Relaxed structures: Cd3ZnS3Te

One point defect at a time was put into Cd3ZnS3Te: Te-on-S antisite (next to 4 Cd); Zn-on-Te antisite. The perfect cell has 32 atoms. Its lattice was held, and the atoms relaxed.

A neutral Te-on-S antisite (next to 4 Cd) in Cd3ZnS3Te (P3m1), 32-atom cell, relaxed in HSE06:
{"group": "P3m1", "cell": {"a": 8.381, "c": 13.834}, "sites": [["Cd", "1a", 0, 0, 0.2202], ["Cd", "1a", 0, 0, 0.7815], ["Cd", "1b", "1/3", "2/3", 0.5196], ["Cd", "3d", 0.0047, 0.5024, 0.2183], ["Cd", "3d", 0.3541, 0.177, 0.5111], ["Cd", "3d", 0.5005, 0.001, 0.7631], ["S", "1a", 0, 0, 0.0375], ["S", "1b", "1/3", "2/3", 0.8205], ["S", "3d", 0.0005, 0.5002, 0.5793], ["S", "3d", 0.0024, 0.5012, 0.037], ["S", "3d", 0.3388, 0.1694, 0.8263], ["Te", "1a", 0, 0, 0.5815], ["Te", "1b", "1/3", "2/3", 0.3162], ["Te", "3d", 0.3363, 0.1681, 0.3096], ["Zn", "1b", "1/3", "2/3", 0.9897], ["Zn", "3d", 0.3363, 0.1682, 0.9944]]}

A neutral Te-on-S antisite (next to 4 Cd) in Cd3ZnS3Te (P3m1), 32-atom cell, relaxed in PBEsol:
{"group": "P3m1", "cell": {"a": 8.269, "c": 13.732}, "sites": [["Cd", "1a", 0, 0, 0.2189], ["Cd", "1a", 0, 0, 0.7815], ["Cd", "1b", "1/3", "2/3", 0.5205], ["Cd", "3d", 0.006, 0.503, 0.2164], ["Cd", "3d", 0.3551, 0.1775, 0.5108], ["Cd", "3d", 0.5006, 0.0012, 0.7633], ["S", "1a", 0, 0, 0.037], ["S", "1b", "1/3", "2/3", 0.8211], ["S", "3d", 0.0006, 0.5003, 0.58], ["S", "3d", 0.0026, 0.5013, 0.036], ["S", "3d", 0.3389, 0.1695, 0.8272], ["Te", "1a", 0, 0, 0.5817], ["Te", "1b", "1/3", "2/3", 0.3176], ["Te", "3d", 0.337, 0.1685, 0.3099], ["Zn", "1b", "1/3", "2/3", 0.9899], ["Zn", "3d", 0.3359, 0.168, 0.9951]]}

A neutral Te-on-S antisite (next to 4 Cd) in Cd3ZnS3Te (P3m1), 32-atom cell, relaxed in r2SCAN:
{"group": "P3m1", "cell": {"a": 8.355, "c": 13.827}, "sites": [["Cd", "1a", 0, 0, 0.2191], ["Cd", "1a", 0, 0, 0.7823], ["Cd", "1b", "1/3", "2/3", 0.5205], ["Cd", "3d", 0.0059, 0.503, 0.2173], ["Cd", "3d", 0.3543, 0.1771, 0.5105], ["Cd", "3d", 0.5006, 0.0012, 0.7634], ["S", "1a", 0, 0, 0.0365], ["S", "1b", "1/3", "2/3", 0.8212], ["S", "3d", 0.0001, 0.5001, 0.58], ["S", "3d", 0.0026, 0.5013, 0.0361], ["S", "3d", 0.3391, 0.1695, 0.8273], ["Te", "1a", 0, 0, 0.5822], ["Te", "1b", "1/3", "2/3", 0.3175], ["Te", "3d", 0.3365, 0.1682, 0.3094], ["Zn", "1b", "1/3", "2/3", 0.9894], ["Zn", "3d", 0.3364, 0.1682, 0.9944]]}

A neutral Zn-on-Te antisite in Cd3ZnS3Te (P3m1), 32-atom cell, relaxed in HSE06:
{"group": "P3m1", "cell": {"a": 8.381, "c": 13.834}, "sites": [["Cd", "1a", 0, 0, 0.5282], ["Cd", "1c", "2/3", "1/3", 0.2264], ["Cd", "1c", "2/3", "1/3", 0.7576], ["Cd", "3d", 0.0036, 0.5018, 0.5181], ["Cd", "3d", 0.1463, 0.2926, 0.2129], ["Cd", "3d", 0.1691, 0.3383, 0.7655], ["S", "1a", 0, 0, 0.8172], ["S", "1c", "2/3", "1/3", 0.0415], ["S", "1c", "2/3", "1/3", 0.5737], ["S", "3d", 0.1658, 0.3316, 0.032], ["S", "3d", 0.1704, 0.3408, 0.5834], ["S", "3d", 0.5022, 0.0044, 0.823], ["Te", "3d", 0.012, 0.506, 0.3091], ["Zn", "1a", 0, 0, 0.3489], ["Zn", "1a", 0, 0, 0.9848], ["Zn", "3d", 0.5025, 0.005, 0.9912]]}

A neutral Zn-on-Te antisite in Cd3ZnS3Te (P3m1), 32-atom cell, relaxed in PBEsol:
{"group": "P3m1", "cell": {"a": 8.269, "c": 13.732}, "sites": [["Cd", "1a", 0, 0, 0.5291], ["Cd", "1c", "2/3", "1/3", 0.2271], ["Cd", "1c", "2/3", "1/3", 0.757], ["Cd", "3d", 0.003, 0.5015, 0.5157], ["Cd", "3d", 0.1404, 0.2809, 0.213], ["Cd", "3d", 0.1696, 0.3393, 0.7653], ["S", "1a", 0, 0, 0.8169], ["S", "1c", "2/3", "1/3", 0.0422], ["S", "1c", "2/3", "1/3", 0.5735], ["S", "3d", 0.1656, 0.3312, 0.0321], ["S", "3d", 0.1703, 0.3406, 0.583], ["S", "3d", 0.5024, 0.0048, 0.8244], ["Te", "3d", 0.0156, 0.5078, 0.3084], ["Zn", "1a", 0, 0, 0.3504], ["Zn", "1a", 0, 0, 0.9843], ["Zn", "3d", 0.5025, 0.005, 0.9927]]}

A neutral Zn-on-Te antisite in Cd3ZnS3Te (P3m1), 32-atom cell, relaxed in r2SCAN:
{"group": "P3m1", "cell": {"a": 8.355, "c": 13.827}, "sites": [["Cd", "1a", 0, 0, 0.5252], ["Cd", "1c", "2/3", "1/3", 0.2256], ["Cd", "1c", "2/3", "1/3", 0.7578], ["Cd", "3d", 0.0036, 0.5018, 0.5175], ["Cd", "3d", 0.1434, 0.2868, 0.2135], ["Cd", "3d", 0.1692, 0.3384, 0.7656], ["S", "1a", 0, 0, 0.8179], ["S", "1c", "2/3", "1/3", 0.0409], ["S", "1c", "2/3", "1/3", 0.5741], ["S", "3d", 0.1657, 0.3314, 0.0322], ["S", "3d", 0.1699, 0.3397, 0.5834], ["S", "3d", 0.5022, 0.0044, 0.8242], ["Te", "3d", 0.0126, 0.5063, 0.309], ["Zn", "1a", 0, 0, 0.3469], ["Zn", "1a", 0, 0, 0.9845], ["Zn", "3d", 0.5023, 0.0046, 0.9917]]}
